Relaxed structures: Ba2LaTaO6

In Ba2LaTaO6 at 2 GPa, every Ba atom was replaced by Ca or Sr. Each began in the structure of Ba2LaTaO6, and the atoms and the lattice relaxed at 2 GPa within its symmetry.

Ba2LaTaO6 (Pmm2), at 2 GPa, relaxed in r2SCAN (VASP):
{"group": "Pmm2", "cell": {"a": 4.076, "b": 7.979, "c": 5.395}, "sites": [["Ba", "2g", 0, 0.2526, 0.8692], ["La", "1d", 0.5, 0.5, 0.4042], ["O", "1a", 0, 0, 0.4074], ["O", "1b", 0, 0.5, 0.5687], ["O", "1c", 0.5, 0, 0.0387], ["O", "1d", 0.5, 0.5, 0.9856], ["O", "2h", 0.5, 0.2102, 0.546], ["Ta", "1c", 0.5, 0, 0.3846]]}

Ca2LaTaO6 (Pmm2), at 2 GPa, relaxed in r2SCAN (VASP):
{"group": "Pmm2", "cell": {"a": 3.914, "b": 7.73, "c": 5.439}, "sites": [["Ca", "2g", 0, 0.2753, 0.7978], ["La", "1d", 0.5, 0.5, 0.3576], ["O", "1a", 0, 0, 0.5125], ["O", "1b", 0, 0.5, 0.5463], ["O", "1c", 0.5, 0, 0.0886], ["O", "1d", 0.5, 0.5, 0.95], ["O", "2h", 0.5, 0.2246, 0.5713], ["Ta", "1c", 0.5, 0, 0.4265]]}

Ca2LaTaO6 (Pmm2), at 2 GPa, relaxed in PBEsol (VASP):
{"group": "Pmm2", "cell": {"a": 3.891, "b": 7.695, "c": 5.413}, "sites": [["Ca", "2g", 0, 0.2767, 0.7955], ["La", "1d", 0.5, 0.5, 0.3553], ["O", "1a", 0, 0, 0.5192], ["O", "1b", 0, 0.5, 0.5457], ["O", "1c", 0.5, 0, 0.0899], ["O", "1d", 0.5, 0.5, 0.9478], ["O", "2h", 0.5, 0.2271, 0.571], ["Ta", "1c", 0.5, 0, 0.4288]]}

Sr2LaTaO6 (Pmm2), at 2 GPa, relaxed in r2SCAN (VASP):
{"group": "Pmm2", "cell": {"a": 3.992, "b": 7.754, "c": 5.423}, "sites": [["La", "1d", 0.5, 0.5, 0.3909], ["O", "1a", 0, 0, 0.4279], ["O", "1b", 0, 0.5, 0.5682], ["O", "1c", 0.5, 0, 0.048], ["O", "1d", 0.5, 0.5, 0.9769], ["O", "2h", 0.5, 0.2127, 0.5641], ["Sr", "2g", 0, 0.2594, 0.843], ["Ta", "1c", 0.5, 0, 0.3934]]}

Sr2LaTaO6 (Pmm2), at 2 GPa, relaxed in PBEsol (VASP):
{"group": "Pmm2", "cell": {"a": 3.976, "b": 7.732, "c": 5.37}, "sites": [["La", "1d", 0.5, 0.5, 0.3871], ["O", "1a", 0, 0, 0.4414], ["O", "1b", 0, 0.5, 0.5647], ["O", "1c", 0.5, 0, 0.0499], ["O", "1d", 0.5, 0.5, 0.9712], ["O", "2h", 0.5, 0.2159, 0.5645], ["Sr", "2g", 0, 0.2609, 0.8394], ["Ta", "1c", 0.5, 0, 0.3976]]}
